Relaxed structures: ZrC

In ZrC, every Zr atom was replaced by Ti or Hf. Each began in the structure of ZrC, and the atoms and the lattice relaxed within its symmetry.

ZrC (Fm-3m), relaxed in SCAN (VASP):
{"group": "Fm-3m", "cell": {"a": 4.707}, "sites": [["C", "4b", 0, 0, 0.5], ["Zr", "4a", 0, 0, 0]]}

ZrC (Fm-3m), relaxed in PBE (CP2K):
{"group": "Fm-3m", "cell": {"a": 4.724}, "sites": [["C", "4b", 0, 0, 0.5], ["Zr", "4a", 0, 0, 0]]}

HfC (Fm-3m), relaxed in SCAN (VASP):
{"group": "Fm-3m", "cell": {"a": 4.614}, "sites": [["C", "4b", 0, 0, 0.5], ["Hf", "4a", 0, 0, 0]]}

TiC (Fm-3m), held on the lattice of ZrC, relaxed in PBEsol (VASP):
{"group": "Fm-3m", "cell": {"a": 4.672}, "sites": [["C", "4b", 0, 0, 0.5], ["Ti", "4a", 0, 0, 0]]}

TiC (Fm-3m), held on the lattice of ZrC, relaxed in LDA (Quantum ESPRESSO):
{"group": "Fm-3m", "cell": {"a": 4.642}, "sites": [["C", "4b", 0, 0, 0.5], ["Ti", "4a", 0, 0, 0]]}

TiC (Fm-3m), held on the lattice of ZrC, relaxed in PBE (CP2K):
{"group": "Fm-3m", "cell": {"a": 4.724}, "sites": [["C", "4b", 0, 0, 0.5], ["Ti", "4a", 0, 0, 0]]}
